Relaxed structures: Cu2GaAlSe4

In Cu2GaAlSe4, every Se atom was replaced by S or Te. Each began in the structure of Cu2GaAlSe4, and the atoms and the lattice relaxed within its symmetry.

Cu2GaAlS4 (I-4), held on the lattice of Cu2GaAlSe4, relaxed in PBE (Quantum ESPRESSO):
{"group": "I-4", "cell": {"a": 5.656, "c": 11.196}, "sites": [["Al", "2d", 0, 0.5, 0.75], ["Cu", "2a", 0, 0, 0], ["Cu", "2c", 0, 0.5, 0.25], ["Ga", "2b", 0, 0, 0.5], ["S", "8g", 0.2397, 0.7459, 0.6269]]}
